Crystal record: CdSbAsO5 (P-1)

This crystal was built from MnBiAsO5 (P-1) by replacing Mn by Cd, then replacing Bi by Sb.

How was it computed?
Structure relaxed by r2SCAN in the program VASP. Also run on that structure: the hybrid HSE06 (VASP). Relaxed separately: PBEsol (VASP).

Computing times, on virtual CPUs of a shared Intel Xeon server
Method | k-points | One run
r2SCAN (VASP) | 5×4×4 | 3.2 min on 6 CPUs
PBEsol (VASP) | 5×4×4 | 3.9 min on 2 CPUs
LAK (VASP) | 5×4×4 | 10 min on 2 CPUs
HSE06 (VASP) | 3×3×2 | 7.1 min on 16 CPUs
One run is the wall time to compute the 16-atom cell from scratch, at fixed geometry with those k-points, plus any analysis of its bands, orbitals and charges, which differs between methods.

Spin-orbit coupling is left out of the properties listed below, though the crystal holds Sb. Optical values are for the mean permittivity over polarisations, from direct transitions, broadened by 0.1 eV or more, and lack excitons, local fields and phonons. They have a k-mesh of their own (8×6×6), which can leave them a few per cent off. For HSE06 they come from the transitions of r2SCAN, all moved by the difference between the direct gaps, which can jump by a few tenths of an eV where that gap changes its k-point or its bands. The onset of absorption is not the band gap. In tests on known crystals, it was typically 23% too low in PBEsol and 8% too low in r2SCAN, but 9% too high with the hybrid HSE06. In tests on transparent crystals, the index at 589 nm was typically 11% too high in PBEsol and 6% too high in r2SCAN, and 3 or 4% off with the hybrid HSE06.

Where are the atoms?
Triclinic, P-1 (No. 2), with a = 5.475 Å, b = 6.899 Å, c = 6.946 Å, α = 107.7°, β = 100.5°, γ = 106.9°
O 2i (0.105, 0.380, 0.294), 2i (0.175, 0.731, 0.175), 2i (0.243, 0.045, 0.008), 2i (0.599, 0.608, 0.242), 2i (0.554, 0.208, 0.409)
Cd 2i (0.662, 0.296, 0.114)
As 2i (0.336, 0.626, 0.329)
Sb 2i (0.101, 0.043, 0.255)

What does the calculation predict?
Band gap (eV): r2SCAN gives 2.92, HSE06 gives 3.69, PBEsol gives 2.39
Formation energy (eV/atom): r2SCAN gives −1.469, PBEsol gives −1.353
Volume per atom (Å³): r2SCAN gives 14.27, PBEsol gives 14.24
Onset of strong absorption (10 per μm), in eV: r2SCAN gives 3.99, HSE06 gives 4.73, PBEsol gives 3.37
Reflectance at 589 nm (%): r2SCAN gives 12.7, HSE06 gives 11.2, PBEsol gives 15.9

In r2SCAN the gap is indirect; the valence edge is mainly O p and Sb s. The machine-learned potential MACE-MPA-0 disagrees on the volume per atom, giving 15.33 Å³.

What is known of its stability?
At 0 K, the machine-learned potential MACE-MPA-0 finds no imaginary vibration in a supercell of 32 atoms.